Relaxed structures: Ta5CN4

Hydrostatic pressure was applied to Ta5CN4. The atoms and the lattice relaxed at each pressure.

Ta5CN4 (R-3m), unstable to distortion according to a learned potential, relaxed in PBEsol (VASP):
{"group": "R-3m", "cell": {"a": 3.112, "c": 37.984}, "sites": [["C", "3a", 0, 0, 0], ["N", "6c", 0, 0, 0.1991], ["N", "6c", 0, 0, 0.4011], ["Ta", "3b", 0, 0, 0.5], ["Ta", "6c", 0, 0, 0.1014], ["Ta", "6c", 0, 0, 0.3014]]}

Ta5CN4 (R-3m), at 1.5 GPa, relaxed in PBEsol (VASP):
{"group": "R-3m", "cell": {"a": 3.108, "c": 37.927}, "sites": [["C", "3a", 0, 0, 0], ["N", "6c", 0, 0, 0.1991], ["N", "6c", 0, 0, 0.4011], ["Ta", "3b", 0, 0, 0.5], ["Ta", "6c", 0, 0, 0.1013], ["Ta", "6c", 0, 0, 0.3013]]}

Ta5CN4 (R-3m), at 3 GPa, relaxed in PBEsol (VASP):
{"group": "R-3m", "cell": {"a": 3.103, "c": 37.878}, "sites": [["C", "3a", 0, 0, 0], ["N", "6c", 0, 0, 0.1991], ["N", "6c", 0, 0, 0.4011], ["Ta", "3b", 0, 0, 0.5], ["Ta", "6c", 0, 0, 0.1013], ["Ta", "6c", 0, 0, 0.3013]]}

Ta5CN4 (R-3m), at 4.5 GPa, relaxed in PBEsol (VASP):
{"group": "R-3m", "cell": {"a": 3.099, "c": 37.83}, "sites": [["C", "3a", 0, 0, 0], ["N", "6c", 0, 0, 0.1991], ["N", "6c", 0, 0, 0.4011], ["Ta", "3b", 0, 0, 0.5], ["Ta", "6c", 0, 0, 0.1013], ["Ta", "6c", 0, 0, 0.3012]]}
